Relaxed structures: NbMoO5

In NbMoO5, every Nb atom was replaced by V or Hf. Each began in the structure of NbMoO5, and the atoms and the lattice relaxed within its symmetry.

NbMoO5 (I4mm), unstable to distortion according to a learned potential, relaxed in PBEsol (VASP):
{"group": "I4mm", "cell": {"a": 5.218, "c": 9.307}, "sites": [["Mo", "2a", 0, 0, 0.2008], ["Nb", "2a", 0, 0, 0.8009], ["O", "2a", 0, 0, 0.0042], ["O", "8c", 0.2468, 0.2468, 0.2485]]}

VMoO5 (I4mm), unstable to distortion according to a learned potential, relaxed in PBEsol (VASP):
{"group": "I4mm", "cell": {"a": 5.065, "c": 8.884}, "sites": [["Mo", "2a", 0, 0, 0.2016], ["O", "2a", 0, 0, 0.9976], ["O", "8c", 0.2472, 0.2472, 0.7507], ["V", "2a", 0, 0, 0.7981]]}

VMoO5 (I4mm), held on the lattice of NbMoO5, relaxed in PBEsol (VASP):
{"group": "I4mm", "cell": {"a": 5.218, "c": 9.307}, "sites": [["Mo", "2a", 0, 0, 0.1996], ["O", "2a", 0, 0, 0.9995], ["O", "8c", 0.2486, 0.2486, 0.7502], ["V", "2a", 0, 0, 0.8]]}
